Computed properties of WTi3S7Te (Pm)

This crystal was built from WMo3S7Te (Pm; itself made from MoS2 by substitution) by replacing Mo by Ti.

How was it computed?
Structure relaxed by r2SCAN+rVV10 in the program VASP. Also run on that structure: the hybrid HSE06 (VASP). Relaxed separately: rev-vdW-DF2 (VASP).

Computing times, on virtual CPUs of a shared Intel Xeon server
Method | k-points | One run
r2SCAN+rVV10 (VASP) | 6×10×3 | 3.7 min on 16 CPUs
rev-vdW-DF2 (VASP) | 6×10×3 | 2.7 min on 6 CPUs
HSE06 (VASP) | 6×10×4 | 2.5 h on 16 CPUs
One run is the wall time to compute the 12-atom cell from scratch, at fixed geometry with those k-points, plus any analysis of its bands, orbitals and charges, which differs between methods. HSE06 (VASP) takes its exact exchange from every second k-point along each axis.

The formation energy's elemental references include the S8 molecule. HSE06 tends to make a metal's bands too wide and its moments too large, so a GGA is often nearer to measurement. The density of states is a broadened average over interpolated bands, and can be 20% or more from the value at the Fermi level itself.

Where are the atoms?
The crystal is monoclinic (Pm). Its primitive cell in POSCAR format:
WTi3S7Te
1.0
5.8088 0 -0.0206
0 3.3308 0
-0.0395 0 12.477
S Ti Te W
7 3 1 1
Direct
0.832 0.5 0.625
0.1691 0.5 0.3768
0.1669 0.5 0.137
0.331 0 0.6122
0.6695 0 0.3773
0.3318 0 0.8601
0.6657 0 0.1379
0.835 0.5 0.2582
0.1886 0.5 0.7354
0.3348 0 0.2573
0.8282 0.5 0.8876
0.6474 0 0.7352

What does the calculation predict?
Property | Method and value
Formation energy (eV/atom) | r2SCAN+rVV10 gives −1.174, rev-vdW-DF2 gives −1.105
Volume per atom (Å³) | r2SCAN+rVV10 gives 20.12, rev-vdW-DF2 gives 19.69
Density of states within 0.4 eV of E_F (states/eV per atom) | r2SCAN+rVV10 gives 0.49, HSE06 gives 0.25, rev-vdW-DF2 gives 0.58

It has no band gap in r2SCAN+rVV10, and the states at the Fermi level are mainly Ti d and W d. It has none in HSE06 either.